Na2ZnSnSTe3 (Cm)

This crystal was modelled from Ag2ZnSnSTe3 (Cm) by replacing Ag by Na.

Method
Structure relaxed by r2SCAN in our DFT code. Also run on that structure: the hybrid HSE06 (VASP). Relaxed separately: PBEsol (our DFT code).

Computing times, on virtual CPUs of a shared AMD EPYC server
Method | k-points | One run
r2SCAN (our DFT code) | 7×7×6 | 2.8 min on 1 CPU
PBEsol (our DFT code) | 7×7×6 | 2.3 min on 1 CPU
TASK (VASP) | 7×7×6 | not given
r2SCAN+SOC (our DFT code) | 7×7×6 | 2.8 min on 4 CPUs
HSE06 (VASP) | 6×6×6 | not given
HISS (our DFT code) | 7×7×6 | 74 s on 12 CPUs
One run is the wall time to compute the 8-atom cell from scratch, at fixed geometry with those k-points, plus any analysis of its bands, orbitals and charges, which differs between methods. HSE06 (VASP) takes its exact exchange from every second k-point along each axis.

Spin-orbit coupling is left out of the properties listed below, though the crystal holds Te. The formation energy's elemental references include the S8 molecule. The density of states is a broadened average over interpolated bands, and can be 20% or more from the value at the Fermi level itself.

Properties
Band gap (eV): r2SCAN gives 0.38, HSE06 gives 0.84, PBEsol gives 0.00
Formation energy (eV/atom): r2SCAN gives −0.680, PBEsol gives −0.505
Volume per atom (Å³): r2SCAN gives 32.80, PBEsol gives 32.21
Density of states at E_F (states/eV per atom): PBEsol gives 0.08
Highest phonon at Γ (cm⁻¹): r2SCAN gives 302, PBEsol gives 298

In r2SCAN the valence edge is mainly Te p. The hybrid HISS in our DFT code disagrees on the band gap, giving 1.20 eV. Local-orbital optB88-vdW in the program CP2K has no result, as it failed a test of convergence.

Stability
At 0 K, r2SCAN finds no imaginary vibration at the zone centre.

Structure
The crystal is monoclinic (Cm). Its primitive cell in extended XYZ format, in Å:
8
Lattice="4.1906 -4.3654 0.0147 4.1906 4.3654 0.0147 -4.1345 0 7.1566" pbc="T T T"
S 0.036 0 2
Zn 1.987 0 3.325
Na 4.175 -2.477 0.031
Na 4.175 2.477 0.031
Sn 6.407 0 3.438
Te 4.189 0 1.747
Te 2.122 -2.091 4.981
Te 2.122 2.091 4.981